Relaxed structures: BaIn2O4

Shear strain was applied to BaIn2O4 between [1-100] and [11-20]. The strain is the decrease of the right angle between them, in hundredths of a radian. Indices refer to the conventional cell of the ordered crystal (R-3m). Only the atoms relaxed in the strained cells.

BaIn2O4 (R-3m), +1.8% shear strain between [1-100] and [11-20], relaxed in HSE06+D3 (VASP):
{"group": "P-1", "cell": {"a": 3.811, "b": 3.841, "c": 9.56, "alpha": 78.53, "beta": 78.57, "gamma": 60.78}, "sites": [["Ba", "1a", 0, 0, 0], ["In", "2i", 0.2124, 0.2127, 0.3628], ["O", "2i", 0.1357, 0.1386, 0.5931], ["O", "2i", 0.2828, 0.2878, 0.152]]}

BaIn2O4 (R-3m), +1.8% shear strain between [1-100] and [11-20], relaxed in rev-vdW-DF2 (VASP):
{"group": "P-1", "cell": {"a": 3.855, "b": 3.885, "c": 9.585, "alpha": 78.43, "beta": 78.46, "gamma": 60.78}, "sites": [["Ba", "1a", 0, 0, 0], ["In", "2i", 0.2127, 0.2132, 0.362], ["O", "2i", 0.1352, 0.138, 0.5947], ["O", "2i", 0.2838, 0.2888, 0.149]]}

BaIn2O4 (R-3m), +1.8% shear strain between [1-100] and [11-20], relaxed in r2SCAN+D3(BJ) (VASP):
{"group": "P-1", "cell": {"a": 3.818, "b": 3.848, "c": 9.591, "alpha": 78.55, "beta": 78.58, "gamma": 60.78}, "sites": [["Ba", "1a", 0, 0, 0], ["In", "2i", 0.2125, 0.213, 0.3627], ["O", "2i", 0.1355, 0.1383, 0.5939], ["O", "2i", 0.2829, 0.2881, 0.1516]]}

BaIn2O4 (R-3m), +3.6% shear strain between [1-100] and [11-20], relaxed in HSE06+D3 (VASP):
{"group": "P-1", "cell": {"a": 3.781, "b": 3.841, "c": 9.556, "alpha": 78.65, "beta": 78.71, "gamma": 61.56}, "sites": [["Ba", "1a", 0, 0, 0], ["In", "2i", 0.2125, 0.213, 0.3628], ["O", "2i", 0.1359, 0.1414, 0.5931], ["O", "2i", 0.2832, 0.2927, 0.1521]]}

BaIn2O4 (R-3m), +3.6% shear strain between [1-100] and [11-20], relaxed in rev-vdW-DF2 (VASP):
{"group": "P-1", "cell": {"a": 3.825, "b": 3.886, "c": 9.581, "alpha": 78.55, "beta": 78.61, "gamma": 61.56}, "sites": [["Ba", "1a", 0, 0, 0], ["In", "2i", 0.2127, 0.2138, 0.362], ["O", "2i", 0.1355, 0.1409, 0.5947], ["O", "2i", 0.2842, 0.2936, 0.1491]]}

BaIn2O4 (R-3m), +3.6% shear strain between [1-100] and [11-20], relaxed in r2SCAN+D3(BJ) (VASP):
{"group": "P-1", "cell": {"a": 3.788, "b": 3.848, "c": 9.587, "alpha": 78.67, "beta": 78.73, "gamma": 61.56}, "sites": [["Ba", "1a", 0, 0, 0], ["In", "2i", 0.2125, 0.2136, 0.3627], ["O", "2i", 0.1357, 0.1412, 0.5938], ["O", "2i", 0.2834, 0.2933, 0.1517]]}

BaIn2O4 (R-3m), +5.4% shear strain between [1-100] and [11-20], relaxed in HSE06+D3 (VASP):
{"group": "P-1", "cell": {"a": 3.751, "b": 3.842, "c": 9.552, "alpha": 78.76, "beta": 78.86, "gamma": 62.34}, "sites": [["Ba", "1a", 0, 0, 0], ["In", "2i", 0.2126, 0.2133, 0.3628], ["O", "2i", 0.1364, 0.1442, 0.5931], ["O", "2i", 0.2839, 0.2976, 0.1521]]}

BaIn2O4 (R-3m), +5.4% shear strain between [1-100] and [11-20], relaxed in rev-vdW-DF2 (VASP):
{"group": "P-1", "cell": {"a": 3.795, "b": 3.886, "c": 9.577, "alpha": 78.66, "beta": 78.76, "gamma": 62.34}, "sites": [["Ba", "1a", 0, 0, 0], ["In", "2i", 0.2127, 0.2144, 0.362], ["O", "2i", 0.1359, 0.1436, 0.5947], ["O", "2i", 0.2849, 0.2986, 0.1491]]}

BaIn2O4 (R-3m), +5.4% shear strain between [1-100] and [11-20], relaxed in r2SCAN+D3(BJ) (VASP):
{"group": "P-1", "cell": {"a": 3.758, "b": 3.849, "c": 9.583, "alpha": 78.78, "beta": 78.88, "gamma": 62.34}, "sites": [["Ba", "1a", 0, 0, 0], ["In", "2i", 0.2125, 0.2142, 0.3627], ["O", "2i", 0.1361, 0.144, 0.5938], ["O", "2i", 0.2842, 0.2984, 0.1517]]}
